Crystal record: BaSrS6 (C2)

This crystal was modelled from BaO3 (Aea2) by replacing O by S, then making a 1 + 1 superlattice of Ba and Sr (100) planes.

VASP relaxed the cell in HSE06, with PBE PAW potentials (S, Sr_sv, Ba_sv_GW), a 520 eV cutoff, Gaussian smearing of 0.02 eV, 25% exact exchange screened at 0.2 1/Å, and energies, forces and stresses corrected to twice the k-points along each axis by r2SCAN's change. That geometry also served for rSCAN (Quantum ESPRESSO). A copy was also relaxed with r2SCAN (VASP) and the machine-learned potential PET-MAD-S 1.6.

Computing times, on virtual CPUs of a shared AMD EPYC server
Method | k-points | One run
HSE06 (VASP) | 3×3×2 | not given
r2SCAN (VASP) | 5×5×4 | not given
rSCAN (Quantum ESPRESSO) | 5×5×4 | 3.6 min on 2 CPUs
MGGAC (VASP) | 5×5×4 | not given
HSEsol (VASP) | 3×3×2 | not given
PET-MAD-S 1.6 | n/a | under 1 s on 1 CPU
One run is the wall time to compute the 8-atom cell from scratch, at fixed geometry with those k-points, plus any analysis of its bands, orbitals and charges, which differs between methods. Semilocal runs correct the energies, forces and stresses of HSE06 (VASP) for a coarse k-mesh, and a single run's time leaves them out.

The formation energy's elemental references include the S8 molecule. The HSE06 k-mesh is coarse, which can put its gap about 0.05 eV off.

Property | Method and value
Band gap (eV) | HSE06 gives 2.27, r2SCAN gives 1.42, rSCAN gives 1.42
Formation energy (eV/atom) | HSE06 gives −1.149, r2SCAN gives −1.246, PET-MAD-S 1.6 gives −1.278
Volume per atom (Å³) | HSE06 gives 27.20, r2SCAN gives 26.95, PET-MAD-S 1.6 gives 26.98
Harmonic-mean electron mass (m_e) | r2SCAN gives 0.926
Harmonic-mean hole mass (m_e) | r2SCAN gives 0.84

In HSE06 the gap is direct.

At 0 K, PET-MAD-S 1.6 finds almost no stiffness against one strain.

The crystal is monoclinic, C2 (No. 5), with a = 8.202 Å, b = 7.495 Å, c = 7.080 Å, β = 90.5°. Its sites are S 2a (0, 0.463, 0), 2b (0, 0.950, 1/2), 4c (0.169, 0.629, 0.127), 4c (0.153, 0.114, 0.351); Sr 2a (0, 0.976, 0); Ba 2b (0, 0.484, 1/2). Sr has 6 S at 2.96 to 3.09 Å.